Relaxed structures: In5P3AsSb

One point defect at a time was put into In5P3AsSb: As-on-P antisite (site 2 of 3); In interstitial. The perfect cell has 30 atoms. Its lattice was held, and the atoms relaxed.

In5P3AsSb (Cm), relaxed in PBE (VASP):
{"group": "Cm", "cell": {"a": 7.512, "b": 4.337, "c": 17.96, "beta": 98.01}, "sites": [["As", "2a", 0.3463, 0, 0.0395], ["In", "2a", 0.0993, 0.5, 0.7976], ["In", "2a", 0.2024, 0, 0.6073], ["In", "2a", 0.3058, 0.5, 0.417], ["In", "2a", 0.3961, 0, 0.1885], ["In", "2a", 0.4958, 0.5, 0.9878], ["P", "2a", 0.0506, 0.5, 0.6522], ["P", "2a", 0.154, 0, 0.4616], ["P", "2a", 0.4477, 0.5, 0.8427], ["Sb", "2a", 0.2519, 0.5, 0.2558]]}

A neutral As-on-P antisite (site 2 of 3) in In5P3AsSb (Cm), 30-atom cell, relaxed in PBE (VASP):
30
Lattice="-6.5053 3.7559 0 6.5053 3.7559 0 -2.1684 -1.252 -17.7847" pbc="T T T"
As -2.172 1.25 -17.084
As 2.169 1.258 -17.074
As 0.006 5.006 -17.074
In -2.169 1.252 -14.441
In 2.168 1.254 -14.427
In 0.002 5.006 -14.427
Sb -0.005 0.002 -13.243
Sb -2.169 3.751 -13.243
Sb 2.173 3.758 -13.239
In -0.004 0.001 -10.383
In -2.169 3.751 -10.383
In 2.171 3.757 -10.379
P -4.345 2.508 -9.595
P 0.006 2.507 -9.594
P -2.169 6.25 -9.595
In -4.388 2.535 -7.008
In 0.053 2.535 -7.008
In -2.167 6.2 -7.008
As -2.167 1.253 -6.194
P 2.17 1.253 -6.18
P 0.002 5.008 -6.18
In 2.167 1.251 -3.591
In -0.001 5.007 -3.591
In -2.169 1.251 -3.54
P -6.499 3.751 -2.78
P -2.17 3.764 -2.78
P 2.16 3.751 -2.78
In -6.498 3.75 -0.204
In -2.169 3.765 -0.204
In 2.165 3.754 -0.204

A neutral In interstitial in In5P3AsSb (Cm), 30-atom cell, relaxed in PBE (VASP):
31
Lattice="-6.5053 3.7559 0 6.5053 3.7559 0 -2.1684 -1.252 -17.7847" pbc="T T T"
As -2.166 1.254 -17.278
As 2.175 1.263 -17.145
As 0.013 5.008 -17.145
In -2.172 1.25 -14.663
In 2.166 1.254 -14.507
In 0.001 5.005 -14.507
Sb -6.472 3.734 -13.244
Sb 2.132 3.735 -13.235
Sb -2.171 3.796 -13.244
In -2.168 1.252 -11.566
In -6.284 3.622 -10.252
In -2.174 4.015 -10.252
In 1.939 3.624 -10.246
P -4.186 2.409 -9.499
P -0.16 2.412 -9.503
P 4.33 2.682 -9.499
In -4.315 2.494 -6.883
In -0.015 2.495 -6.892
In 4.339 2.528 -6.883
P 2.17 1.256 -6.195
P 0.004 5.007 -6.195
P -2.161 1.256 -6.123
In -2.167 1.253 -3.551
In 2.159 1.251 -3.599
In -0.005 5 -3.599
P -6.503 3.74 -2.84
P -2.181 3.766 -2.84
P 2.166 3.754 -2.844
In -6.491 3.728 -0.276
In -2.185 3.782 -0.276
In 2.193 3.77 -0.278
